Relaxed structures: Cd8Se3Te5

The Se and Te atoms of Cd8Se3Te5 were arranged in different patterns on the sites that they share. All patterns used one cell of 16 atoms with 8 of these sites, and the atoms and the lattice relaxed.

Cd8Se3Te5 (Pm), Pm order with 46% unlike pairs, relaxed in r2SCAN (VASP):
{"group": "Pm", "cell": {"a": 7.838, "b": 4.53, "c": 15.011, "beta": 100.09}, "sites": [["Cd", "1a", 0.2535, 0, 0.7597], ["Cd", "1a", 0.4985, 0, 0.4924], ["Cd", "1a", 0.7371, 0, 0.2507], ["Cd", "1a", 0.9981, 0, 0.9921], ["Cd", "1b", 0, 0.5, 0.5032], ["Cd", "1b", 0.2629, 0.5, 0.2531], ["Cd", "1b", 0.4967, 0.5, 0.9892], ["Cd", "1b", 0.7527, 0.5, 0.759], ["Se", "1a", 0.4357, 0, 0.3116], ["Se", "1a", 0.9372, 0, 0.8114], ["Se", "1b", 0.4367, 0.5, 0.8101], ["Te", "1a", 0.1932, 0, 0.5681], ["Te", "1a", 0.6849, 0, 0.059], ["Te", "1b", 0.1895, 0.5, 0.0611], ["Te", "1b", 0.6849, 0.5, 0.5663], ["Te", "1b", 0.9384, 0.5, 0.3129]]}

Cd8Se3Te5 (Pm), Pm order with 46% unlike pairs, relaxed in LDA (VASP):
{"group": "Pm", "cell": {"a": 7.682, "b": 4.441, "c": 14.71, "beta": 100.12}, "sites": [["Cd", "1a", 0.2527, 0, 0.7598], ["Cd", "1a", 0.4988, 0, 0.4923], ["Cd", "1a", 0.7374, 0, 0.2509], ["Cd", "1a", 0.9985, 0, 0.9921], ["Cd", "1b", 0.0003, 0.5, 0.5033], ["Cd", "1b", 0.2627, 0.5, 0.253], ["Cd", "1b", 0.4975, 0.5, 0.9894], ["Cd", "1b", 0.7519, 0.5, 0.759], ["Se", "1a", 0.4354, 0, 0.3114], ["Se", "1a", 0.9363, 0, 0.8112], ["Se", "1b", 0.436, 0.5, 0.8099], ["Te", "1a", 0.1937, 0, 0.5681], ["Te", "1a", 0.6856, 0, 0.0593], ["Te", "1b", 0.19, 0.5, 0.0611], ["Te", "1b", 0.6849, 0.5, 0.5664], ["Te", "1b", 0.9385, 0.5, 0.313]]}

Cd8Se3Te5 (Pm), Pm order with 54% unlike pairs, relaxed in r2SCAN (VASP):
{"group": "Pm", "cell": {"a": 7.832, "b": 4.532, "c": 15.013, "beta": 100.2}, "sites": [["Cd", "1a", 0.2609, 0, 0.7511], ["Cd", "1a", 0.513, 0, 0.5039], ["Cd", "1a", 0.7625, 0, 0.2522], ["Cd", "1a", 0.9972, 0, 0.995], ["Cd", "1b", 0.2374, 0.5, 0.2539], ["Cd", "1b", 0.4971, 0.5, 0.988], ["Cd", "1b", 0.7341, 0.5, 0.7403], ["Cd", "1b", 0.9853, 0.5, 0.4949], ["Se", "1b", 0.4364, 0.5, 0.8066], ["Se", "1b", 0.6856, 0.5, 0.5593], ["Se", "1b", 0.9333, 0.5, 0.3126], ["Te", "1a", 0.1862, 0, 0.5598], ["Te", "1a", 0.4407, 0, 0.3139], ["Te", "1a", 0.685, 0, 0.0606], ["Te", "1a", 0.9323, 0, 0.805], ["Te", "1b", 0.1888, 0.5, 0.0617]]}

Cd8Se3Te5 (Pm), Pm order with 54% unlike pairs, relaxed in LDA (VASP):
{"group": "Pm", "cell": {"a": 7.677, "b": 4.443, "c": 14.712, "beta": 100.2}, "sites": [["Cd", "1a", 0.2612, 0, 0.7513], ["Cd", "1a", 0.5126, 0, 0.5038], ["Cd", "1a", 0.7621, 0, 0.2523], ["Cd", "1a", 0.9973, 0, 0.995], ["Cd", "1b", 0.237, 0.5, 0.2537], ["Cd", "1b", 0.4974, 0.5, 0.9881], ["Cd", "1b", 0.7346, 0.5, 0.7404], ["Cd", "1b", 0.9856, 0.5, 0.4951], ["Se", "1b", 0.4367, 0.5, 0.8066], ["Se", "1b", 0.6854, 0.5, 0.5591], ["Se", "1b", 0.9329, 0.5, 0.3126], ["Te", "1a", 0.1861, 0, 0.5599], ["Te", "1a", 0.4402, 0, 0.3136], ["Te", "1a", 0.6851, 0, 0.0607], ["Te", "1a", 0.9327, 0, 0.805], ["Te", "1b", 0.189, 0.5, 0.0617]]}

Cd8Se3Te5 (Pm), Pm order with 50% unlike pairs, relaxed in r2SCAN (VASP):
{"group": "Pm", "cell": {"a": 7.832, "b": 4.532, "c": 15.004, "beta": 100.19}, "sites": [["Cd", "1a", 0.2592, 0, 0.7425], ["Cd", "1a", 0.4845, 0, 0.4924], ["Cd", "1a", 0.7368, 0, 0.2529], ["Cd", "1a", 0.9986, 0, 0.9994], ["Cd", "1b", 0.014, 0.5, 0.5066], ["Cd", "1b", 0.2638, 0.5, 0.2531], ["Cd", "1b", 0.4949, 0.5, 0.9838], ["Cd", "1b", 0.7355, 0.5, 0.749], ["Se", "1a", 0.1903, 0, 0.5612], ["Se", "1a", 0.4334, 0, 0.3117], ["Se", "1b", 0.4292, 0.5, 0.8033], ["Te", "1a", 0.6798, 0, 0.0595], ["Te", "1a", 0.9392, 0, 0.8083], ["Te", "1b", 0.1937, 0.5, 0.0623], ["Te", "1b", 0.682, 0.5, 0.558], ["Te", "1b", 0.941, 0.5, 0.3148]]}

Cd8Se3Te5 (Pm), Pm order with 50% unlike pairs, relaxed in LDA (VASP):
{"group": "Pm", "cell": {"a": 7.676, "b": 4.443, "c": 14.705, "beta": 100.18}, "sites": [["Cd", "1a", 0.259, 0, 0.7425], ["Cd", "1a", 0.4851, 0, 0.4925], ["Cd", "1a", 0.7365, 0, 0.2528], ["Cd", "1a", 0.9986, 0, 0.9996], ["Cd", "1b", 0.014, 0.5, 0.5065], ["Cd", "1b", 0.2632, 0.5, 0.2531], ["Cd", "1b", 0.4952, 0.5, 0.9837], ["Cd", "1b", 0.7358, 0.5, 0.749], ["Se", "1a", 0.1903, 0, 0.561], ["Se", "1a", 0.4329, 0, 0.3116], ["Se", "1b", 0.4291, 0.5, 0.8032], ["Te", "1a", 0.6797, 0, 0.0597], ["Te", "1a", 0.9394, 0, 0.8085], ["Te", "1b", 0.194, 0.5, 0.0623], ["Te", "1b", 0.6825, 0.5, 0.5581], ["Te", "1b", 0.9405, 0.5, 0.3146]]}

Cd8Se3Te5 (Pm), Pm order with 33% unlike pairs, relaxed in r2SCAN (VASP):
{"group": "Pm", "cell": {"a": 7.838, "b": 4.53, "c": 15.006, "beta": 100.09}, "sites": [["Cd", "1a", 0.2537, 0, 0.7618], ["Cd", "1a", 0.4995, 0, 0.4993], ["Cd", "1a", 0.7444, 0, 0.232], ["Cd", "1a", 0.9838, 0, 0.9912], ["Cd", "1b", 0.2462, 0.5, 0.2437], ["Cd", "1b", 0.5086, 0.5, 0.9934], ["Cd", "1b", 0.7529, 0.5, 0.7593], ["Cd", "1b", 0.9984, 0.5, 0.4983], ["Se", "1a", 0.6816, 0, 0.0512], ["Se", "1a", 0.9349, 0, 0.8111], ["Se", "1b", 0.4393, 0.5, 0.813], ["Te", "1a", 0.1888, 0, 0.5686], ["Te", "1a", 0.4397, 0, 0.3083], ["Te", "1b", 0.1846, 0.5, 0.0532], ["Te", "1b", 0.6889, 0.5, 0.568], ["Te", "1b", 0.9306, 0.5, 0.3063]]}

Cd8Se3Te5 (Pm), Pm order with 33% unlike pairs, relaxed in LDA (VASP):
{"group": "Pm", "cell": {"a": 7.681, "b": 4.442, "c": 14.706, "beta": 100.11}, "sites": [["Cd", "1a", 0.2529, 0, 0.7615], ["Cd", "1a", 0.4998, 0, 0.4992], ["Cd", "1a", 0.7446, 0, 0.2321], ["Cd", "1a", 0.9845, 0, 0.9914], ["Cd", "1b", 0.2465, 0.5, 0.2439], ["Cd", "1b", 0.5088, 0.5, 0.9935], ["Cd", "1b", 0.7521, 0.5, 0.7595], ["Cd", "1b", 0.9985, 0.5, 0.498], ["Se", "1a", 0.6818, 0, 0.0512], ["Se", "1a", 0.9344, 0, 0.8109], ["Se", "1b", 0.4383, 0.5, 0.8127], ["Te", "1a", 0.1888, 0, 0.5685], ["Te", "1a", 0.44, 0, 0.3085], ["Te", "1b", 0.185, 0.5, 0.0534], ["Te", "1b", 0.6892, 0.5, 0.5681], ["Te", "1b", 0.9305, 0.5, 0.3065]]}
